Monoclinic Ge4SnSTe2Se2 from first principles

Ge4SnSTe2Se2 was built from Pb4SnSSe4 (I4/m; itself made from PbSe by substitution) by replacing 50% of the Se by Te in an ordered pattern, then replacing Pb by Ge.

The geometry is from r2SCAN (VASP, 500 eV cutoff) under symmetry constraints. Single-point runs followed with the hybrid HSE06 (VASP). Values from PBEsol (VASP) and the machine-learned potential SevenNet-0 follow a separate relaxation.

Computing times, on virtual CPUs of a shared Intel Xeon server
Method | k-points | One run
r2SCAN (VASP) | 6×6×6 | not given
r2SCAN (GPAW) | 6×6×6 | 14 min on 8 CPUs
PBEsol (VASP) | 6×6×6 | not given
HSE06 (VASP) | 6×6×6 | not given
SevenNet-0 | n/a | under 1 s on 1 CPU
One run is the wall time to compute the 10-atom cell from scratch, at fixed geometry with those k-points, plus any analysis of its bands, orbitals and charges, which differs between methods. HSE06 (VASP) takes its exact exchange from every second k-point along each axis.

A machine-learned potential finds that this structure, once disturbed, distorts and gains at least 29 meV per atom. Spin-orbit coupling is left out of the properties listed below, though the crystal holds Te. The formation energy's elemental references include the S8 molecule.

The crystal is monoclinic, C2/m (No. 12), with a = 13.117 Å, b = 5.828 Å, c = 9.176 Å, β = 134.0°. Its sites are S 2a (0, 0, 0); Te 4i (0.1875, 0, 0.585); Se 4i (0.4137, 0, 0.218); Sn 2b (0, 1/2, 0); Ge 4i (0.0814, 0, 0.813), 4i (0.3256, 0, 0.430). Sn has 2 S at 2.91, 2 Se at 2.91 and 2 Te at 3.10 Å.

Method | Band gap (eV) | Formation energy (eV/atom) | Volume per atom (Å³)
r2SCAN | 0.26 | −0.102 | 25.21
HSE06 | 0.47 | n/a | n/a
PBEsol | 0.00 | −0.182 | 23.80
SevenNet-0 | n/a | −0.183 | 25.75

The r2SCAN gap is so narrow that the bands may be crossed or inverted.

At 0 K, SevenNet-0 finds it unstable, with imaginary vibration at the zone centre (down to 102i cm⁻¹).